Relaxed structures: Co4Pt5Cu

Biaxial strain was applied to Co4Pt5Cu in the (001) plane. Positive strain is tensile. The atoms and the rest of the lattice relaxed, so that the only stress is the imposed one.

Co4Pt5Cu (P4/mmm), spin-polarized, relaxed in LDA (our DFT code):
{"group": "P4/mmm", "cell": {"a": 2.653, "c": 18.004}, "sites": [["Co", "2g", 0, 0, 0.0999], ["Co", "2g", 0, 0, 0.3005], ["Cu", "1b", 0, 0, 0.5], ["Pt", "1c", 0.5, 0.5, 0], ["Pt", "2h", 0.5, 0.5, 0.1997], ["Pt", "2h", 0.5, 0.5, 0.3977]]}

Co4Pt5Cu (P4/mmm), +1% biaxial strain in the (001) plane, spin-polarized, relaxed in PBEsol (VASP) (doubtful):
{"group": "P4/mmm", "cell": {"a": 2.7, "c": 17.973}, "sites": [["Co", "2g", 0, 0, 0.0999], ["Co", "2g", 0, 0, 0.3007], ["Cu", "1b", 0, 0, 0.5], ["Pt", "1c", 0.5, 0.5, 0], ["Pt", "2h", 0.5, 0.5, 0.1997], ["Pt", "2h", 0.5, 0.5, 0.3978]]}

Co4Pt5Cu (P4/mmm), +1% biaxial strain in the (001) plane, spin-polarized, relaxed in LDA (our DFT code):
{"group": "P4/mmm", "cell": {"a": 2.68, "c": 17.791}, "sites": [["Co", "2g", 0, 0, 0.0999], ["Co", "2g", 0, 0, 0.3008], ["Cu", "1b", 0, 0, 0.5], ["Pt", "1c", 0.5, 0.5, 0], ["Pt", "2h", 0.5, 0.5, 0.1998], ["Pt", "2h", 0.5, 0.5, 0.398]]}

Co4Pt5Cu (P4/mmm), +1% biaxial strain in the (001) plane, spin-polarized, relaxed in r2SCAN (our DFT code):
{"group": "P4/mmm", "cell": {"a": 2.72, "c": 18.238}, "sites": [["Co", "2g", 0, 0, 0.1007], ["Co", "2g", 0, 0, 0.3022], ["Cu", "1b", 0, 0, 0.5], ["Pt", "1c", 0.5, 0.5, 0], ["Pt", "2h", 0.5, 0.5, 0.2006], ["Pt", "2h", 0.5, 0.5, 0.3994]]}

Co4Pt5Cu (P4/mmm), +2% biaxial strain in the (001) plane, spin-polarized, relaxed in PBEsol (VASP) (doubtful):
{"group": "P4/mmm", "cell": {"a": 2.727, "c": 17.751}, "sites": [["Co", "2g", 0, 0, 0.1], ["Co", "2g", 0, 0, 0.301], ["Cu", "1b", 0, 0, 0.5], ["Pt", "1c", 0.5, 0.5, 0], ["Pt", "2h", 0.5, 0.5, 0.1998], ["Pt", "2h", 0.5, 0.5, 0.398]]}

Co4Pt5Cu (P4/mmm), +2% biaxial strain in the (001) plane, spin-polarized, relaxed in LDA (our DFT code):
{"group": "P4/mmm", "cell": {"a": 2.706, "c": 17.571}, "sites": [["Co", "2g", 0, 0, 0.1], ["Co", "2g", 0, 0, 0.3011], ["Cu", "1b", 0, 0, 0.5], ["Pt", "1c", 0.5, 0.5, 0], ["Pt", "2h", 0.5, 0.5, 0.1999], ["Pt", "2h", 0.5, 0.5, 0.3983]]}

Co4Pt5Cu (P4/mmm), +2% biaxial strain in the (001) plane, spin-polarized, relaxed in r2SCAN (our DFT code):
{"group": "P4/mmm", "cell": {"a": 2.747, "c": 18.018}, "sites": [["Co", "2g", 0, 0, 0.1007], ["Co", "2g", 0, 0, 0.3025], ["Cu", "1b", 0, 0, 0.5], ["Pt", "1c", 0.5, 0.5, 0], ["Pt", "2h", 0.5, 0.5, 0.2005], ["Pt", "2h", 0.5, 0.5, 0.3996]]}

Co4Pt5Cu (P4/mmm), +3% biaxial strain in the (001) plane, spin-polarized, relaxed in PBEsol (VASP) (doubtful):
{"group": "P4/mmm", "cell": {"a": 2.753, "c": 17.526}, "sites": [["Co", "2g", 0, 0, 0.1], ["Co", "2g", 0, 0, 0.3012], ["Cu", "1b", 0, 0, 0.5], ["Pt", "1c", 0.5, 0.5, 0], ["Pt", "2h", 0.5, 0.5, 0.1999], ["Pt", "2h", 0.5, 0.5, 0.3982]]}

Co4Pt5Cu (P4/mmm), +3% biaxial strain in the (001) plane, spin-polarized, relaxed in LDA (our DFT code):
{"group": "P4/mmm", "cell": {"a": 2.733, "c": 17.351}, "sites": [["Co", "2g", 0, 0, 0.1001], ["Co", "2g", 0, 0, 0.3014], ["Cu", "1b", 0, 0, 0.5], ["Pt", "1c", 0.5, 0.5, 0], ["Pt", "2h", 0.5, 0.5, 0.2], ["Pt", "2h", 0.5, 0.5, 0.3985]]}

Co4Pt5Cu (P4/mmm), +3% biaxial strain in the (001) plane, spin-polarized, relaxed in r2SCAN (our DFT code):
{"group": "P4/mmm", "cell": {"a": 2.774, "c": 17.771}, "sites": [["Co", "2g", 0, 0, 0.1007], ["Co", "2g", 0, 0, 0.3027], ["Cu", "1b", 0, 0, 0.5], ["Pt", "1c", 0.5, 0.5, 0], ["Pt", "2h", 0.5, 0.5, 0.2006], ["Pt", "2h", 0.5, 0.5, 0.3998]]}

Co4Pt5Cu (P4/mmm), +3% biaxial strain in the (001) plane, other dimensions held, spin-polarized, relaxed in PBEsol (VASP) (doubtful):
{"group": "P4/mmm", "cell": {"a": 2.753, "c": 18.186}, "sites": [["Co", "2g", 0, 0, 0.1], ["Co", "2g", 0, 0, 0.3008], ["Cu", "1b", 0, 0, 0.5], ["Pt", "1c", 0.5, 0.5, 0], ["Pt", "2h", 0.5, 0.5, 0.1996], ["Pt", "2h", 0.5, 0.5, 0.3972]]}

Co4Pt5Cu (P4/mmm), +3% biaxial strain in the (001) plane, other dimensions held, spin-polarized, relaxed in LDA (our DFT code):
{"group": "P4/mmm", "cell": {"a": 2.733, "c": 18.003}, "sites": [["Co", "2g", 0, 0, 0.0999], ["Co", "2g", 0, 0, 0.3009], ["Cu", "1b", 0, 0, 0.5], ["Pt", "1c", 0.5, 0.5, 0], ["Pt", "2h", 0.5, 0.5, 0.1997], ["Pt", "2h", 0.5, 0.5, 0.3975]]}

Co4Pt5Cu (P4/mmm), +3% biaxial strain in the (001) plane, other dimensions held, spin-polarized, relaxed in r2SCAN (our DFT code):
{"group": "P4/mmm", "cell": {"a": 2.774, "c": 18.436}, "sites": [["Co", "2g", 0, 0, 0.1007], ["Co", "2g", 0, 0, 0.3023], ["Cu", "1b", 0, 0, 0.5], ["Pt", "1c", 0.5, 0.5, 0], ["Pt", "2h", 0.5, 0.5, 0.2004], ["Pt", "2h", 0.5, 0.5, 0.3992]]}
